Relaxed structures: LiBaF3

In LiBaF3, every Li atom was replaced by Cu or Ag. Each began in the structure of LiBaF3, and the atoms and the lattice relaxed within its symmetry.

LiBaF3 (Pm-3m), relaxed in r2SCAN (VASP):
{"group": "Pm-3m", "cell": {"a": 3.975}, "sites": [["Ba", "1a", 0, 0, 0], ["F", "3c", 0, 0.5, 0.5], ["Li", "1b", 0.5, 0.5, 0.5]]}

CuBaF3 (Pm-3m), unstable to distortion according to a learned potential, relaxed in r2SCAN (VASP):
{"group": "Pm-3m", "cell": {"a": 4.212}, "sites": [["Ba", "1a", 0, 0, 0], ["Cu", "1b", 0.5, 0.5, 0.5], ["F", "3c", 0, 0.5, 0.5]]}

CuBaF3 (Pm-3m), unstable to distortion according to a learned potential, relaxed in PBEsol (VASP):
{"group": "Pm-3m", "cell": {"a": 4.19}, "sites": [["Ba", "1a", 0, 0, 0], ["Cu", "1b", 0.5, 0.5, 0.5], ["F", "3c", 0, 0.5, 0.5]]}

AgBaF3 (Pm-3m), unstable to distortion according to a learned potential, relaxed in r2SCAN (VASP):
{"group": "Pm-3m", "cell": {"a": 4.508}, "sites": [["Ag", "1b", 0.5, 0.5, 0.5], ["Ba", "1a", 0, 0, 0], ["F", "3c", 0, 0.5, 0.5]]}

AgBaF3 (Pm-3m), unstable to distortion according to a learned potential, relaxed in PBEsol (VASP):
{"group": "Pm-3m", "cell": {"a": 4.48}, "sites": [["Ag", "1b", 0.5, 0.5, 0.5], ["Ba", "1a", 0, 0, 0], ["F", "3c", 0, 0.5, 0.5]]}
